Relaxed structures: CoCuAl

The outermost plane of Al on both faces of a (100) film of CoCuAl was replaced by Ti, In or Sn. The film has 15 atoms in its cell. They relaxed, at the in-plane lattice that an earlier step gave it.

A (100) film of CoCuAl, about 7 Å thick, relaxed in PBE (VASP) (doubtful):
15
Lattice="8.7416 0 0 0 2.8679 0 0 0 18.7333" pbc="T T F"
Cu 1.444 1.434 6.404
Al 4.522 1.434 6.511
Co 7.152 1.434 6.689
Co 2.965 0 7.705
Al 8.739 0 7.834
Cu 5.798 0 8.134
Cu 1.521 1.434 9.367
Al 4.054 1.434 9.367
Co 7.487 1.434 9.367
Cu 5.798 0 10.599
Al 8.739 0 10.9
Co 2.965 0 11.029
Co 7.152 1.434 12.044
Al 4.522 1.434 12.222
Cu 1.444 1.434 12.329

A (100) film of CoCuAl, about 7 Å thick, with Ti for the outermost Al, spin-polarized, relaxed in PBE (VASP):
15
Lattice="8.7416 0 0 0 2.8679 0 0 0 18.9256" pbc="T T F"
Ti 4.519 1.434 6.507
Cu 1.482 1.434 6.555
Co 7.002 1.434 6.598
Co 3.139 0 7.669
Al 8.62 0 7.84
Cu 5.832 0 8.222
Cu 1.486 1.434 9.463
Al 4.092 1.434 9.463
Co 7.537 1.434 9.463
Cu 5.832 0 10.703
Al 8.62 0 11.086
Co 3.139 0 11.256
Co 7.002 1.434 12.328
Cu 1.482 1.434 12.37
Ti 4.519 1.434 12.419

A (100) film of CoCuAl, about 7 Å thick, with In for the outermost Al, spin-polarized, relaxed in PBE (VASP):
15
Lattice="8.7416 0 0 0 2.8679 0 0 0 18.9256" pbc="T T F"
In 4.467 1.434 6.203
Cu 1.366 1.434 6.436
Co 7.279 1.434 6.785
Co 2.874 0 7.827
Al 0.079 0 7.988
Cu 5.804 0 8.208
Cu 1.544 1.434 9.463
Al 4.065 1.434 9.463
Co 7.472 1.434 9.463
Cu 5.804 0 10.718
Al 0.079 0 10.937
Co 2.874 0 11.099
Co 7.279 1.434 12.141
Cu 1.366 1.434 12.489
In 4.467 1.434 12.723

A (100) film of CoCuAl, about 7 Å thick, with Sn for the outermost Al, spin-polarized, relaxed in PBE (VASP) (doubtful):
15
Lattice="8.7416 0 0 0 2.8679 0 0 0 18.9256" pbc="T T F"
Sn 4.514 1.434 6.185
Cu 1.353 1.434 6.478
Co 7.242 1.434 6.766
Co 2.926 0 7.797
Al 0.039 0 7.986
Cu 5.794 0 8.216
Cu 1.554 1.434 9.463
Al 4.066 1.434 9.463
Co 7.465 1.434 9.463
Cu 5.794 0 10.709
Al 0.039 0 10.94
Co 2.926 0 11.128
Co 7.242 1.434 12.159
Cu 1.353 1.434 12.448
Sn 4.514 1.434 12.741
